Relaxed structures: Fe2Ni3Cu

Films of Fe2Ni3Cu were cut with (110) or (101) faces. Each has the bulk's composition, and bare surfaces. Indices refer to the conventional cell of the ordered crystal (P4/mmm). On the tetragonal axes of the simpler crystal in which Fe and Cu aren't told apart, (110) is of the type {110} and (101) is of the type {301}. The in-plane lattice was held at the bulk's, and all atoms relaxed.

The (110) surface of Fe2Ni3Cu (P4/mmm), 10.5 Å film, spin-polarized, relaxed in r2SCAN:
36
Lattice="10.5174 0 0 0 3.5567 0 0 0 21.7711" pbc="T T F"
Fe 1.675 1.778 6.375
Cu 5.259 1.778 6.446
Fe 8.842 1.778 6.375
Ni 3.433 0 6.53
Ni 7.084 0 6.53
Ni 0 0 6.566
Cu 5.259 0 8.185
Ni 3.476 1.778 8.179
Ni 7.042 1.778 8.179
Fe 1.756 0 8.258
Fe 8.761 0 8.258
Ni 0 1.778 8.251
Ni 0 0 10.013
Ni 3.529 0 9.993
Ni 6.989 0 9.993
Fe 1.777 1.778 10.015
Cu 5.259 1.778 9.975
Fe 8.741 1.778 10.015
Fe 1.777 0 11.756
Cu 5.259 0 11.796
Fe 8.741 0 11.756
Ni 0 1.778 11.758
Ni 3.529 1.778 11.778
Ni 6.989 1.778 11.778
Ni 0 0 13.52
Fe 1.756 1.778 13.513
Fe 8.761 1.778 13.513
Ni 3.476 0 13.592
Ni 7.042 0 13.592
Cu 5.259 1.778 13.586
Ni 0 1.778 15.205
Ni 3.433 1.778 15.241
Ni 7.084 1.778 15.241
Cu 5.259 0 15.325
Fe 1.675 0 15.396
Fe 8.842 0 15.396

The (110) surface of Fe2Ni3Cu (P4/mmm), 10.5 Å film, spin-polarized, relaxed in PBEsol:
36
Lattice="10.4977 0 0 0 3.5086 0 0 0 21.7711" pbc="T T F"
Ni 3.45 0 6.546
Ni 7.048 0 6.546
Fe 1.763 1.754 6.521
Cu 5.249 1.754 6.474
Fe 8.735 1.754 6.521
Ni 0 0 6.571
Cu 5.249 0 8.224
Ni 3.477 1.754 8.231
Ni 7.021 1.754 8.231
Fe 1.746 0 8.261
Fe 8.752 0 8.261
Ni 0 1.754 8.258
Ni 0 0 10.013
Ni 3.483 0 10.004
Ni 7.015 0 10.004
Fe 1.76 1.754 10.002
Cu 5.249 1.754 10.002
Fe 8.738 1.754 10.002
Fe 1.76 0 11.769
Cu 5.249 0 11.769
Fe 8.738 0 11.769
Ni 0 1.754 11.758
Ni 3.483 1.754 11.767
Ni 7.015 1.754 11.767
Ni 0 0 13.513
Ni 3.477 0 13.54
Ni 7.021 0 13.54
Fe 1.746 1.754 13.51
Cu 5.249 1.754 13.547
Fe 8.752 1.754 13.51
Fe 1.763 0 15.25
Fe 8.735 0 15.25
Ni 0 1.754 15.2
Ni 3.45 1.754 15.225
Ni 7.048 1.754 15.225
Cu 5.249 0 15.297

The (101) surface of Fe2Ni3Cu (P4/mmm), 12.1 Å film, spin-polarized, relaxed in r2SCAN:
30
Lattice="10.8138 0 0 0 2.515 0 0 0 24.2652" pbc="T T F"
Ni 7.162 1.257 6.548
Fe 1.807 0 6.56
Cu 5.134 0 7.206
Ni 10.595 1.257 7.232
Fe 8.616 0 7.964
Ni 3.199 1.257 8.06
Fe 1.154 0 8.857
Ni 6.601 1.257 8.856
Cu 4.599 0 9.696
Ni 9.934 1.257 9.667
Fe 7.947 0 10.503
Ni 2.571 1.257 10.489
Fe 0.574 0 11.284
Ni 5.99 1.257 11.333
Cu 3.977 0 12.133
Ni 9.384 1.257 12.133
Ni 1.964 1.257 12.933
Fe 7.379 0 12.981
Fe 0.007 0 13.762
Ni 5.383 1.257 13.776
Cu 3.355 0 14.569
Ni 8.834 1.257 14.598
Fe 6.8 0 15.408
Ni 1.352 1.257 15.409
Ni 4.755 1.257 16.205
Fe 10.151 0 16.301
Ni 8.172 1.257 17.033
Cu 2.82 0 17.059
Fe 6.147 0 17.706
Ni 0.791 1.257 17.717

The (101) surface of Fe2Ni3Cu (P4/mmm), 12.1 Å film, spin-polarized, relaxed in PBEsol:
30
Lattice="10.7869 0 0 0 2.481 0 0 0 24.2652" pbc="T T F"
Fe 1.708 0 6.619
Ni 7.145 1.24 6.627
Cu 5.095 0 7.255
Ni 10.512 1.24 7.331
Fe 8.547 0 8.099
Ni 3.128 1.24 8.082
Fe 1.125 0 8.915
Ni 6.547 1.24 8.914
Cu 4.538 0 9.712
Ni 9.919 1.24 9.739
Fe 7.928 0 10.527
Ni 2.528 1.24 10.516
Fe 0.569 0 11.338
Ni 5.97 1.24 11.324
Cu 3.967 0 12.133
Ni 9.36 1.24 12.133
Fe 7.364 0 12.928
Ni 1.963 1.24 12.941
Fe 0.005 0 13.738
Ni 5.405 1.24 13.749
Ni 8.801 1.24 14.526
Cu 3.395 0 14.553
Fe 6.809 0 15.35
Ni 1.387 1.24 15.351
Fe 10.173 0 16.166
Ni 4.805 1.24 16.183
Ni 8.208 1.24 16.934
Cu 2.839 0 17.011
Fe 6.226 0 17.646
Ni 0.788 1.24 17.638
